Tetragonal Ti5SiN8 from first principles

Ti5SiN8 was built from Ge5SiN8 (I-4; itself made from Ge3N4 by substitution) by replacing Ge by Pb, then replacing Pb by Ti.

PBE: plane-wave DFT (VASP), gave the structure
r2SCANh: hybrid DFT (VASP), at the PBE geometry
PET-MAD-S 1.6: machine-learned potential, relaxed for itself
GLLB-SC: DFT with a model potential (GPAW), at the PBE geometry

Computing times, on virtual CPUs of a shared server
Method | k-points | One run
PBE (VASP) | 5×5×5 | not given
GLLB-SC (GPAW) | 5×5×5 | 5.6 min on 2 CPUs
r2SCANh (VASP) | 3×3×3 | not given
PET-MAD-S 1.6 | n/a | under 1 s on 1 CPU
One run is the wall time to compute the 14-atom cell from scratch, at fixed geometry with those k-points, plus any analysis of its bands, orbitals and charges, which differs between methods.

Property | Method and value
Band gap (eV) | PBE gives 1.12, r2SCANh gives 2.08, GLLB-SC gives 2.40
Formation energy (eV/atom) | PBE gives −1.185, PET-MAD-S 1.6 gives −1.422
Volume per atom (Å³) | PBE gives 12.34, PET-MAD-S 1.6 gives 12.20
Bulk modulus (GPa) | PET-MAD-S 1.6 gives 144
Harmonic-mean electron mass (m_e) | PBE gives 1.302, GLLB-SC gives 1.278
Harmonic-mean hole mass (m_e) | PBE gives 1.57

In PBE the gap is indirect; the valence edge is mainly N p; the conduction edge is mainly Ti d.

At 0 K, PET-MAD-S 1.6 finds no imaginary vibration at the zone centre.

data_Ti5SiN8
_symmetry_space_group_name_H-M 'I-4'
_symmetry_Int_Tables_number 82
_cell_length_a 7.039
_cell_length_b 7.039
_cell_length_c 6.974
_cell_angle_alpha 90
_cell_angle_beta 90
_cell_angle_gamma 90
loop_
_atom_site_label
_atom_site_fract_x
_atom_site_fract_y
_atom_site_fract_z
N1 0.7219 0.0216 0.0932
N2 0.0199 0.2066 0.3552
Si1 0 0 0.5
Ti1 0.5 0 0.25
Ti2 0.2509 0.3636 0.3699

Ti has 4 N at 1.90 to 1.97 Å; Si has 4 N at 1.78 Å.